Relaxed structures: MnBi2Se2Te2

Biaxial strain was applied to MnBi2Se2Te2 in the (0001) plane. Positive strain is tensile. Indices refer to the conventional cell of the ordered crystal (R3m). The atoms and the rest of the lattice relaxed, so that the only stress is the imposed one.

MnBi2Se2Te2 (R3m), -1% biaxial strain in the (0001) plane, spin-polarized, relaxed in PBE+D3(BJ) (VASP):
{"group": "R3m", "cell": {"a": 4.12, "c": 39.395}, "sites": [["Bi", "3a", 0, 0, 0.4256], ["Bi", "3a", 0, 0, 0.5787], ["Mn", "3a", 0, 0, 0.9961], ["Se", "3a", 0, 0, 0.1327], ["Se", "3a", 0, 0, 0.2972], ["Te", "3a", 0, 0, 0.7041], ["Te", "3a", 0, 0, 0.8655]]}

MnBi2Se2Te2 (R3m), +1% biaxial strain in the (0001) plane, spin-polarized, relaxed in PBE+D3(BJ) (VASP):
{"group": "R3m", "cell": {"a": 4.204, "c": 38.558}, "sites": [["Bi", "3a", 0, 0, 0.4259], ["Bi", "3a", 0, 0, 0.5786], ["Mn", "3a", 0, 0, 0.996], ["Se", "3a", 0, 0, 0.1326], ["Se", "3a", 0, 0, 0.2973], ["Te", "3a", 0, 0, 0.7042], ["Te", "3a", 0, 0, 0.8655]]}

MnBi2Se2Te2 (R3m), +2% biaxial strain in the (0001) plane, spin-polarized, relaxed in PBE+D3(BJ) (VASP):
{"group": "R3m", "cell": {"a": 4.245, "c": 38.135}, "sites": [["Bi", "3a", 0, 0, 0.426], ["Bi", "3a", 0, 0, 0.5785], ["Mn", "3a", 0, 0, 0.996], ["Se", "3a", 0, 0, 0.1325], ["Se", "3a", 0, 0, 0.2973], ["Te", "3a", 0, 0, 0.7042], ["Te", "3a", 0, 0, 0.8654]]}

MnBi2Se2Te2 (R3m), +2% biaxial strain in the (0001) plane, other dimensions held, spin-polarized, relaxed in PBE+D3(BJ) (VASP):
{"group": "R3m", "cell": {"a": 4.245, "c": 38.974}, "sites": [["Bi", "3a", 0, 0, 0.4252], ["Bi", "3a", 0, 0, 0.5794], ["Mn", "3a", 0, 0, 0.9962], ["Se", "3a", 0, 0, 0.1309], ["Se", "3a", 0, 0, 0.2975], ["Te", "3a", 0, 0, 0.7038], ["Te", "3a", 0, 0, 0.867]]}
